Crystal record: MgVFeO4 (Cmcm)

The starting structure is that of MgCuVO4 (Cmcm), with Cu replaced by Fe.

VASP relaxed the atoms and the lattice in PBE+U, with PBE PAW potentials (O, Mg, V_pv, Fe_pv), a 520 eV cutoff, Gaussian smearing of 0.05 eV, U = 3.25 eV on V d, U = 5.3 eV on Fe d and 4×4×3 k-points along the computed cell's own vectors. r2SCAN was run once at that geometry, with no U, from the same starting spins. The spins are collinear and spin–orbit coupling is left out, so no moment has an orbital part. An atom's moment is the part within a sphere round it, so the atoms' moments needn't add up to the cell's. In a test, such moments on V to Ni lay typically 0.2 to 0.4 μB from measured ordered moments. In a test, a search of spin orders like the one below ended with antiparallel spins for three in four known antiferromagnets, and with parallel ones for seven in eight ferromagnets.

Computing times, on virtual CPUs of a shared server
Method | k-points | Work | Runs | Total CPU time
PBE+U (VASP) | 4×4×3 | 1 cell of 28 atoms, relaxed | 11 | 6.1 h
r2SCAN (VASP) | 4×4×3 | 1 cell of 28 atoms, fixed geometry | 1 | 1.8 h
A total includes any relaxation, mostly from another method's geometry, and further runs for band edges, spin states, other properties or references, whose cells and meshes can differ.

The PBE+U formation energy is against the pure elements, each relaxed by the same method but with no U on V or Fe. It includes the fitted corrections of Wang et al. (2021) that the Materials Project uses: −0.687 eV for each O, −1.700 eV for each V and −2.256 eV for each Fe. In a test on known compounds, such values lay typically 0.05 eV per atom from measured enthalpies, and over 0.18 in one case of ten. It doesn't show whether the crystal is stable against other compounds.

Net spin moment of the 28-atom cell: PBE+U gives 0.00 μB, r2SCAN gives 0.00 μB
Formation energy: PBE+U gives −2.303 eV/atom
Volume: PBE+U gives 11.91 Å³ per atom

In PBE+U the state given has antiparallel spins that cancel, and a gap at the computed k-points. Its spins started with sizes of 3 μB on V and 5 μB on Fe. The cell was doubled to hold this order. The crystal was first relaxed from a start with parallel spins, and two other patterns of signs were then tried at that geometry. The lower lay 3 meV per atom of Fe or V below the first state, so it was relaxed in its turn and is the one given. The first had parallel spins, with a net moment of 20.00 μB for this cell. So small a difference leaves the true order open. The relaxation kept the symmetry of the atoms and their starting spins. Any distortions of under 0.02 Å were then averaged out.

The crystal is orthorhombic (Cmcm). Its 28-atom cell in POSCAR format:
MgVFeO4
1.0
-2.8997 4.3905 0
0 0 -6.5478
-8.6992 -4.3905 0
O Mg V Fe
16 4 4 4
Direct
0.6501 0.75 0.6186
0.6028 0.25 0.6344
0.8499 0.25 0.8814
0.8972 0.75 0.8656
0.145 0.5191 0.6183
0.355 0.4809 0.8817
0.145 0.9809 0.6183
0.355 0.0191 0.8817
0.1501 0.75 0.1186
0.1028 0.25 0.1344
0.3499 0.25 0.3814
0.3972 0.75 0.3656
0.645 0.5191 0.1183
0.855 0.4809 0.3817
0.645 0.9809 0.1183
0.855 0.0191 0.3817
0 0.5 0
0 0 0
0.5 0.5 0.5
0.5 0 0.5
0.9808 0.75 0.6731
0.5192 0.25 0.8269
0.4808 0.75 0.1731
0.0192 0.25 0.3269
0.5026 0.75 0.8325
0.9974 0.25 0.6675
0.0026 0.75 0.3325
0.4974 0.25 0.1675

Spin moments in μB, in the same order of atoms:
PBE+U: 0.03 0.04 0.03 0.04 −0.01 −0.01 −0.01 −0.01 −0.03 −0.04 −0.03 −0.04 0.01 0.01 0.01 0.01 0.00 0.00 0.00 0.00 1.03 1.03 −1.03 −1.03 3.72 3.72 −3.72 −3.72
r2SCAN: 0.07 0.08 0.07 0.08 0.02 0.02 0.02 0.02 −0.07 −0.08 −0.07 −0.08 −0.02 −0.02 −0.02 −0.02 0.00 0.00 0.00 0.00 0.97 0.97 −0.97 −0.97 3.59 3.59 −3.59 −3.59